Relaxed structures: HfNb2P

Hydrostatic pressure was applied to HfNb2P. The atoms and the lattice relaxed at each pressure.

HfNb2P (Cmcm), relaxed in PBEsol (GPAW):
{"group": "Cmcm", "cell": {"a": 3.483, "b": 9.819, "c": 7.946}, "sites": [["Hf", "4c", 0, 0.0427, 0.75], ["Nb", "8f", 0, 0.3516, 0.5533], ["P", "4c", 0, 0.2449, 0.25]]}

HfNb2P (Cmcm), relaxed in BEEF-vdW (VASP):
{"group": "Cmcm", "cell": {"a": 3.513, "b": 9.916, "c": 8.019}, "sites": [["Hf", "4c", 0, 0.0431, 0.75], ["Nb", "8f", 0, 0.3515, 0.5534], ["P", "4c", 0, 0.245, 0.25]]}

HfNb2P (Cmcm), at 5 GPa, relaxed in r2SCAN (VASP):
{"group": "Cmcm", "cell": {"a": 3.473, "b": 9.797, "c": 7.949}, "sites": [["Hf", "4c", 0, 0.0427, 0.75], ["Nb", "8f", 0, 0.3518, 0.5532], ["P", "4c", 0, 0.2453, 0.25]]}

HfNb2P (Cmcm), at 5 GPa, relaxed in PBEsol (GPAW):
{"group": "Cmcm", "cell": {"a": 3.451, "b": 9.727, "c": 7.892}, "sites": [["Hf", "4c", 0, 0.0429, 0.75], ["Nb", "8f", 0, 0.3523, 0.553], ["P", "4c", 0, 0.2448, 0.25]]}

HfNb2P (Cmcm), at 5 GPa, relaxed in BEEF-vdW (VASP):
{"group": "Cmcm", "cell": {"a": 3.48, "b": 9.819, "c": 7.958}, "sites": [["Hf", "4c", 0, 0.0433, 0.75], ["Nb", "8f", 0, 0.3523, 0.5532], ["P", "4c", 0, 0.2449, 0.25]]}

HfNb2P (Cmcm), at 10 GPa, relaxed in r2SCAN (VASP):
{"group": "Cmcm", "cell": {"a": 3.444, "b": 9.715, "c": 7.895}, "sites": [["Hf", "4c", 0, 0.043, 0.75], ["Nb", "8f", 0, 0.3525, 0.553], ["P", "4c", 0, 0.2451, 0.25]]}

HfNb2P (Cmcm), at 10 GPa, relaxed in PBEsol (GPAW):
{"group": "Cmcm", "cell": {"a": 3.422, "b": 9.645, "c": 7.842}, "sites": [["Hf", "4c", 0, 0.0431, 0.75], ["Nb", "8f", 0, 0.3529, 0.5528], ["P", "4c", 0, 0.2447, 0.25]]}

HfNb2P (Cmcm), at 10 GPa, relaxed in BEEF-vdW (VASP):
{"group": "Cmcm", "cell": {"a": 3.449, "b": 9.732, "c": 7.906}, "sites": [["Hf", "4c", 0, 0.0435, 0.75], ["Nb", "8f", 0, 0.3529, 0.5529], ["P", "4c", 0, 0.2448, 0.25]]}

HfNb2P (Cmcm), at 15 GPa, relaxed in r2SCAN (VASP):
{"group": "Cmcm", "cell": {"a": 3.418, "b": 9.64, "c": 7.846}, "sites": [["Hf", "4c", 0, 0.0431, 0.75], ["Nb", "8f", 0, 0.3531, 0.5528], ["P", "4c", 0, 0.245, 0.25]]}

HfNb2P (Cmcm), at 15 GPa, relaxed in PBEsol (GPAW):
{"group": "Cmcm", "cell": {"a": 3.395, "b": 9.572, "c": 7.798}, "sites": [["Hf", "4c", 0, 0.0433, 0.75], ["Nb", "8f", 0, 0.3535, 0.5525], ["P", "4c", 0, 0.2445, 0.25]]}

HfNb2P (Cmcm), at 15 GPa, relaxed in BEEF-vdW (VASP):
{"group": "Cmcm", "cell": {"a": 3.421, "b": 9.655, "c": 7.857}, "sites": [["Hf", "4c", 0, 0.0436, 0.75], ["Nb", "8f", 0, 0.3534, 0.5527], ["P", "4c", 0, 0.2447, 0.25]]}

HfNb2P (Cmcm), at 20 GPa, relaxed in r2SCAN (VASP):
{"group": "Cmcm", "cell": {"a": 3.392, "b": 9.569, "c": 7.805}, "sites": [["Hf", "4c", 0, 0.0431, 0.75], ["Nb", "8f", 0, 0.3535, 0.5526], ["P", "4c", 0, 0.2451, 0.25]]}

HfNb2P (Cmcm), at 20 GPa, relaxed in PBEsol (GPAW):
{"group": "Cmcm", "cell": {"a": 3.369, "b": 9.504, "c": 7.756}, "sites": [["Hf", "4c", 0, 0.0435, 0.75], ["Nb", "8f", 0, 0.3541, 0.5523], ["P", "4c", 0, 0.2444, 0.25]]}

HfNb2P (Cmcm), at 20 GPa, relaxed in BEEF-vdW (VASP):
{"group": "Cmcm", "cell": {"a": 3.394, "b": 9.585, "c": 7.812}, "sites": [["Hf", "4c", 0, 0.0438, 0.75], ["Nb", "8f", 0, 0.3539, 0.5525], ["P", "4c", 0, 0.2446, 0.25]]}
